Relaxed structures: TiFe2Co2Au

Biaxial strain was applied to TiFe2Co2Au in the (001) plane. Positive strain is tensile. The atoms and the rest of the lattice relaxed, so that the only stress is the imposed one.

TiFe2Co2Au (Imm2), -1% biaxial strain in the (001) plane, spin-polarized, relaxed in r2SCAN (doubtful):
{"group": "Imm2", "cell": {"a": 4.764, "b": 4.774, "c": 6.814}, "sites": [["Au", "2b", 0, 0.5, 0.7497], ["Co", "4c", 0.2479, 0.5, 0.126], ["Fe", "4d", 0, 0.2489, 0.3766], ["Ti", "2a", 0, 0, 0.995]]}

TiFe2Co2Au (Imm2), -1% biaxial strain in the (001) plane, spin-polarized, relaxed in PBEsol (doubtful):
{"group": "Imm2", "cell": {"a": 4.636, "b": 4.721, "c": 6.688}, "sites": [["Au", "2b", 0, 0.5, 0.2515], ["Co", "4d", 0, 0.2484, 0.6249], ["Fe", "4c", 0.2495, 0, 0.3753], ["Ti", "2a", 0, 0, 0.9981]]}

TiFe2Co2Au (Imm2), +1% biaxial strain in the (001) plane, spin-polarized, relaxed in r2SCAN (doubtful):
{"group": "Imm2", "cell": {"a": 4.86, "b": 4.871, "c": 6.691}, "sites": [["Au", "2b", 0, 0.5, 0.2506], ["Co", "4c", 0.248, 0.5, 0.8726], ["Fe", "4d", 0, 0.2475, 0.6241], ["Ti", "2a", 0, 0, 0.006]]}

TiFe2Co2Au (Imm2), +1% biaxial strain in the (001) plane, spin-polarized, relaxed in PBEsol (doubtful):
{"group": "Imm2", "cell": {"a": 4.73, "b": 4.817, "c": 6.574}, "sites": [["Au", "2b", 0, 0.5, 0.2514], ["Co", "4d", 0, 0.2479, 0.6261], ["Fe", "4c", 0.2484, 0, 0.3747], ["Ti", "2a", 0, 0, 0.997]]}

TiFe2Co2Au (Imm2), +2% biaxial strain in the (001) plane, spin-polarized, relaxed in r2SCAN (doubtful):
{"group": "Imm2", "cell": {"a": 4.908, "b": 4.919, "c": 6.63}, "sites": [["Au", "2b", 0, 0.5, 0.7492], ["Co", "4c", 0.2481, 0.5, 0.1283], ["Fe", "4d", 0, 0.2468, 0.3753], ["Ti", "2a", 0, 0, 0.9935]]}

TiFe2Co2Au (Imm2), +2% biaxial strain in the (001) plane, spin-polarized, relaxed in PBEsol (doubtful):
{"group": "Imm2", "cell": {"a": 4.776, "b": 4.864, "c": 6.521}, "sites": [["Au", "2b", 0, 0.5, 0.2514], ["Co", "4d", 0, 0.2475, 0.6268], ["Fe", "4c", 0.2479, 0, 0.3743], ["Ti", "2a", 0, 0, 0.9965]]}

TiFe2Co2Au (Imm2), +2% biaxial strain in the (001) plane, other dimensions held, spin-polarized, relaxed in r2SCAN (doubtful):
{"group": "Imm2", "cell": {"a": 4.908, "b": 4.919, "c": 6.752}, "sites": [["Au", "2b", 0, 0.5, 0.7492], ["Co", "4c", 0.2475, 0.5, 0.1278], ["Fe", "4d", 0, 0.2475, 0.3759], ["Ti", "2a", 0, 0, 0.9935]]}

TiFe2Co2Au (Imm2), +2% biaxial strain in the (001) plane, other dimensions held, spin-polarized, relaxed in PBEsol (doubtful):
{"group": "Imm2", "cell": {"a": 4.776, "b": 4.864, "c": 6.63}, "sites": [["Au", "2b", 0, 0.5, 0.2513], ["Co", "4d", 0, 0.248, 0.6263], ["Fe", "4c", 0.2483, 0, 0.3748], ["Ti", "2a", 0, 0, 0.9966]]}
